IrPtRh4Ni2Al8 (Imm2)

IrPtRh4Ni2Al8 was built from RuRh2NiAl4 (Amm2; itself made from RuAl by substitution) by replacing 50% of the Ru by Ir in an ordered pattern, then replacing Ru by Pt.

The geometry is from r2SCAN (VASP, 450 eV cutoff) under symmetry constraints. Values from PBEsol (GPAW) and the machine-learned potential PET-OMat-S follow a separate relaxation.

Computing times, on virtual CPUs of a shared Intel Xeon server
Method | k-points | One run
r2SCAN (VASP) | 6×6×6 | not given
r2SCAN (GPAW) | 6×6×6 | 8.8 min on 8 CPUs
PBEsol (GPAW) | 6×6×6 | 5.3 min on 8 CPUs
SCAN (VASP) | 6×6×6 | not given
PET-OMat-S | n/a | under 1 s on 1 CPU
One run is the wall time to compute the 16-atom cell from scratch, at fixed geometry with those k-points, plus any analysis of its bands, orbitals and charges, which differs between methods.

The properties listed below are for a state with no moment on Ni. Optical values are for the mean permittivity over polarisations, from direct transitions, broadened by 0.1 eV or more, and lack excitons, local fields and phonons. They have a k-mesh of their own, which can leave them a few per cent off. Free electrons have Gaussian fillings of 0.2 eV here, and an assumed damping of 0.1 eV. In tests on known metals, the reflectance of orange or red light was typically 5 points off, but up to 30 in coloured ones such as copper and gold. In tests on known crystals, the index and extinction at 193 nm were typically 0.1 off, and at times 0.6. The density of states is a broadened average over interpolated bands, and can be 20% or more from the value at the Fermi level itself.

Orthorhombic, Imm2 (No. 44), with a = 5.819 Å, b = 8.479 Å, c = 8.502 Å
Al 4c (0.256, 0, 0.248), 4c (0.241, 0, 0.752), 8e (0.253, 0.248, 0.000)
Ni 4d (0, 0.248, 0.750)
Ir 2a (0, 0, 0.001)
Pt 2b (0, 1/2, 0.003)
Rh 2a (0, 0, 0.497), 2b (0, 1/2, 0.498), 4d (0, 0.249, 0.250)

Formation energy (eV/atom): r2SCAN gives −0.988, PBEsol gives −0.900, PET-OMat-S gives −0.914
Volume per atom (Å³): r2SCAN gives 13.11, PBEsol gives 13.15, PET-OMat-S gives 13.42
Reflectance at 589 nm (%): PBEsol gives 49.7
Refractive index at 589 nm: PBEsol gives 2.06
Extinction coefficient at 193 nm: PBEsol gives 1.86
Density of states within 0.4 eV of E_F (states/eV per atom): r2SCAN gives 0.44, PBEsol gives 0.46

It has no band gap in r2SCAN, and the states at the Fermi level are mainly Rh d and Ni d.

At 0 K, PET-OMat-S finds it unstable against strain.